Relaxed structures: RbKHgO2

In RbKHgO2, every Hg atom was replaced by Zn or Cd. Each began in the structure of RbKHgO2, and the atoms and the lattice relaxed within its symmetry.

RbKHgO2 (I4mm), relaxed in r2SCAN (VASP) (doubtful: two programs disagree under PBEsol):
{"group": "I4mm", "cell": {"a": 4.029, "c": 14.195}, "sites": [["Hg", "2a", 0, 0, 0.3328], ["K", "2a", 0, 0, 0.6636], ["O", "2a", 0, 0, 0.1928], ["O", "2a", 0, 0, 0.4728], ["Rb", "2a", 0, 0, 0.0011]]}

RbKHgO2 (I4mm), relaxed in PBEsol (VASP) (doubtful: two programs disagree under PBEsol):
{"group": "I4mm", "cell": {"a": 4.017, "c": 14.085}, "sites": [["Hg", "2a", 0, 0, 0.3327], ["K", "2a", 0, 0, 0.6641], ["O", "2a", 0, 0, 0.1922], ["O", "2a", 0, 0, 0.4733], ["Rb", "2a", 0, 0, 0.0008]]}

RbKZnO2 (I4mm), relaxed in r2SCAN (VASP):
{"group": "I4mm", "cell": {"a": 4.019, "c": 13.433}, "sites": [["K", "2a", 0, 0, 0.6671], ["O", "2a", 0, 0, 0.2022], ["O", "2a", 0, 0, 0.4631], ["Rb", "2a", 0, 0, 0.998], ["Zn", "2a", 0, 0, 0.3327]]}

RbKZnO2 (I4mm), relaxed in PBEsol (VASP):
{"group": "I4mm", "cell": {"a": 4.005, "c": 13.318}, "sites": [["K", "2a", 0, 0, 0.6679], ["O", "2a", 0, 0, 0.2013], ["O", "2a", 0, 0, 0.464], ["Rb", "2a", 0, 0, 0.9972], ["Zn", "2a", 0, 0, 0.3327]]}

RbKCdO2 (I4mm), relaxed in r2SCAN (VASP):
{"group": "I4mm", "cell": {"a": 3.999, "c": 14.372}, "sites": [["Cd", "2a", 0, 0, 0.3326], ["K", "2a", 0, 0, 0.6611], ["O", "2a", 0, 0, 0.1952], ["O", "2a", 0, 0, 0.4698], ["Rb", "2a", 0, 0, 0.0045]]}
